Relaxed structures: SiS2

In SiS2, one Si atom in 16 was replaced by Fe, Ge or Bi. All runs used one cell of 48 atoms, in which the atoms and the lattice relaxed.

SiS2 (Ibam), relaxed in r2SCAN+rVV10 (our DFT code):
{"group": "Ibam", "cell": {"a": 5.529, "b": 9.558, "c": 5.524}, "sites": [["S", "8j", 0.2112, 0.1183, 0], ["Si", "4a", 0, 0, 0.25]]}

Fe substituting for Si in SiS2 (Ibam), 1 in 16, spin-polarized, relaxed in r2SCAN+rVV10 (our DFT code):
{"group": "F222", "cell": {"a": 11.063, "b": 19.467, "c": 21.683}, "sites": [["Fe", "4a", 0, 0, 0], ["S", "16k", 0.1223, 0.0599, 0.3021], ["S", "16k", 0.1239, 0.0568, 0.5554], ["S", "16k", 0.1239, 0.1917, 0.4286], ["S", "16k", 0.1242, 0.1914, 0.6795], ["S", "16k", 0.1259, 0.1913, 0.9271], ["S", "16k", 0.1259, 0.1908, 0.1778], ["S", "16k", 0.1277, 0.0564, 0.8054], ["S", "16k", 0.1314, 0.0663, 0.0473], ["Si", "4b", 0, 0, 0.5], ["Si", "8e", 0.2481, 0, 0.5], ["Si", "8g", 0, 0, 0.2482], ["Si", "8h", 0.25, 0.25, 0.1242], ["Si", "8h", 0.25, 0.25, 0.6265], ["Si", "8i", 0.25, 0.0019, 0.25], ["Si", "16k", 0.0002, 0.2499, 0.8745]]}

Fe substituting for Si in SiS2 (Ibam), 1 in 16, spin-polarized, relaxed in rVV10 (our DFT code):
{"group": "F222", "cell": {"a": 11.195, "b": 19.437, "c": 21.459}, "sites": [["Fe", "4a", 0, 0, 0], ["S", "16k", 0.1216, 0.0609, 0.3028], ["S", "16k", 0.124, 0.1907, 0.4297], ["S", "16k", 0.1241, 0.0575, 0.5565], ["S", "16k", 0.1243, 0.1905, 0.6805], ["S", "16k", 0.1258, 0.1907, 0.9281], ["S", "16k", 0.1258, 0.1901, 0.1786], ["S", "16k", 0.1284, 0.0567, 0.8069], ["S", "16k", 0.1305, 0.0672, 0.048], ["Si", "4b", 0, 0, 0.5], ["Si", "8e", 0.2488, 0, 0.5], ["Si", "8g", 0, 0, 0.2476], ["Si", "8h", 0.25, 0.25, 0.1241], ["Si", "8h", 0.25, 0.25, 0.6266], ["Si", "8i", 0.25, 0.0024, 0.25], ["Si", "16k", 0.0002, 0.2498, 0.6255]]}

Ge substituting for Si in SiS2 (Ibam), 1 in 16, relaxed in r2SCAN+rVV10 (our DFT code):
{"group": "F222", "cell": {"a": 11.091, "b": 19.046, "c": 22.209}, "sites": [["Ge", "4b", 0, 0, 0.5], ["S", "16k", 0.1231, 0.0596, 0.0528], ["S", "16k", 0.1247, 0.0594, 0.3024], ["S", "16k", 0.1248, 0.1908, 0.4276], ["S", "16k", 0.1249, 0.191, 0.6778], ["S", "16k", 0.1251, 0.1909, 0.9276], ["S", "16k", 0.1251, 0.1908, 0.1776], ["S", "16k", 0.1253, 0.059, 0.8027], ["S", "16k", 0.1323, 0.0604, 0.5539], ["Si", "4a", 0, 0, 0], ["Si", "8e", 0.2464, 0, 0], ["Si", "8g", 0, 0, 0.2498], ["Si", "8h", 0.25, 0.25, 0.1249], ["Si", "8h", 0.25, 0.25, 0.6251], ["Si", "8i", 0.25, 0.0002, 0.25], ["Si", "16k", 0, 0.25, 0.125]]}

Ge substituting for Si in SiS2 (Ibam), 1 in 16, relaxed in rVV10 (our DFT code):
{"group": "F222", "cell": {"a": 11.234, "b": 18.991, "c": 22.014}, "sites": [["Ge", "4b", 0, 0, 0.5], ["S", "16k", 0.1229, 0.0603, 0.0539], ["S", "16k", 0.1246, 0.0601, 0.3034], ["S", "16k", 0.1247, 0.1903, 0.4287], ["S", "16k", 0.1248, 0.1904, 0.6789], ["S", "16k", 0.1252, 0.1902, 0.9285], ["S", "16k", 0.1253, 0.1901, 0.1786], ["S", "16k", 0.1254, 0.0596, 0.8038], ["S", "16k", 0.1334, 0.0614, 0.5551], ["Si", "4a", 0, 0, 0], ["Si", "8e", 0.2461, 0, 0], ["Si", "8g", 0, 0, 0.2498], ["Si", "8h", 0.25, 0.25, 0.1249], ["Si", "8h", 0.25, 0.25, 0.6252], ["Si", "8i", 0.25, 0.0002, 0.25], ["Si", "16k", 0, 0.2499, 0.1251]]}

Ge substituting for Si in SiS2 (Ibam), 1 in 16, relaxed in LDA (CP2K):
{"group": "F222", "cell": {"a": 11.01, "b": 18.157, "c": 21.725}, "sites": [["Ge", "4b", 0, 0, 0.5], ["S", "16k", 0.1232, 0.0616, 0.0544], ["S", "16k", 0.1246, 0.0614, 0.304], ["S", "16k", 0.1246, 0.1891, 0.4293], ["S", "16k", 0.1247, 0.1892, 0.6795], ["S", "16k", 0.1253, 0.1887, 0.9291], ["S", "16k", 0.1254, 0.1887, 0.1791], ["S", "16k", 0.1254, 0.0609, 0.8044], ["S", "16k", 0.1318, 0.0624, 0.5553], ["Si", "4a", 0, 0, 0], ["Si", "8e", 0.2467, 0, 0], ["Si", "8g", 0, 0, 0.2497], ["Si", "8h", 0.25, 0.25, 0.1248], ["Si", "8h", 0.25, 0.25, 0.6252], ["Si", "8i", 0.25, 0.0003, 0.25], ["Si", "16k", 0, 0.2497, 0.8749]]}

Bi substituting for Si in SiS2 (Ibam), 1 in 16, spin-polarized, relaxed in r2SCAN+rVV10 (our DFT code):
48
Lattice="-0.0859 -9.7509 -5.4243 0.1609 -9.9525 5.7648 -10.6834 -0.0656 5.3671" pbc="T T T"
Si -0.115 -9.721 -4.117
S -1.07 -11.052 -2.776
Si -5.418 -9.745 -1.393
S -3.756 -6.111 -0.119
S -1.597 -3.703 -0.132
S -3.822 -15.872 0.046
S -1.592 -13.533 0.044
S -4.221 -10.874 -0.027
S -6.552 -8.627 0.036
S -6.905 -13.587 0.236
S -0.759 -8.908 0.158
S -1.265 -18.56 0.396
Si -2.662 -4.91 1.273
Si -2.667 -14.739 1.447
Si -5.375 -9.776 1.391
Si -8.037 -4.967 1.475
Si -8.011 -14.759 1.637
S -9.522 -8.449 2.296
S -1.472 -6.021 2.654
S -3.836 -3.811 2.689
S -1.439 -15.875 2.775
S -6.491 -10.98 2.785
S -4.214 -8.688 2.82
S -4.147 -18.575 2.928
S -3.812 -13.683 2.912
S -6.882 -6.115 2.862
S -9.169 -3.834 2.894
S -6.853 -15.977 2.961
S -9.088 -13.654 3.125
S -1.222 -10.986 3.051
Bi -9.828 -10.303 4.084
Si -2.643 -4.928 4.068
Si -2.57 -14.816 4.243
Si -5.33 -9.87 4.204
Si -8.001 -4.966 4.277
Si -7.91 -14.864 4.445
Si -0.014 -9.874 4.401
S -9.607 -1.167 5.233
S -4.185 -11.057 5.554
S -6.483 -8.782 5.644
S -9.145 -6.091 5.687
S -9.101 -15.965 5.829
S -6.663 -13.842 5.842
S -9.254 -11.541 6.35
Si -5.29 -9.944 7.008
Si -10.567 -10.041 7.099
S -6.387 -11.074 8.445
S -9.576 -8.718 8.454

Bi substituting for Si in SiS2 (Ibam), 1 in 16, spin-polarized, relaxed in rVV10 (our DFT code):
48
Lattice="-0.0624 -9.7401 -5.2884 0.1579 -10.1674 6.0261 -10.5383 -0.1614 5.4489" pbc="T T T"
Si -0.117 -9.647 -3.896
S -0.938 -11.107 -2.577
Si -5.309 -9.789 -1.229
S -3.693 -6.177 -0.073
S -1.561 -3.703 -0.042
S -4.084 -10.953 0.122
S -6.441 -8.684 0.248
S -1.563 -13.639 0.344
S -0.674 -9.053 0.346
S -6.766 -13.728 0.611
S -1.353 -18.762 0.85
Si -2.618 -4.963 1.358
Si -5.251 -9.88 1.579
Si -7.894 -5.057 1.64
Si -2.642 -14.898 1.731
Si -7.878 -14.952 1.997
S -9.436 -8.426 2.574
S -1.436 -6.12 2.742
S -3.806 -3.87 2.802
S -6.371 -11.16 2.943
S -1.394 -16.063 3.048
S -6.724 -6.238 3.024
S -4.103 -8.822 3.076
S -9.027 -3.928 3.093
S -3.808 -13.876 3.238
S -4.04 -18.814 3.335
S -6.731 -16.229 3.311
S -1.303 -11.159 3.293
S -8.948 -13.852 3.527
Si -2.624 -5.039 4.186
Bi -9.409 -10.482 4.359
Si -5.24 -10.062 4.428
Si -7.874 -5.114 4.468
Si -2.533 -15.035 4.557
Si -0.106 -10.033 4.676
Si -7.773 -15.116 4.84
S -9.485 -1.183 5.325
S -3.726 -6.286 5.572
S -4.141 -11.317 5.786
S -6.43 -8.989 5.889
S -9.035 -6.282 5.868
S -8.966 -16.26 6.217
S -6.509 -14.113 6.268
S -9.167 -11.894 6.723
Si -5.24 -10.193 7.272
Si -10.436 -10.355 7.397
S -6.347 -11.326 8.725
S -9.516 -8.96 8.798
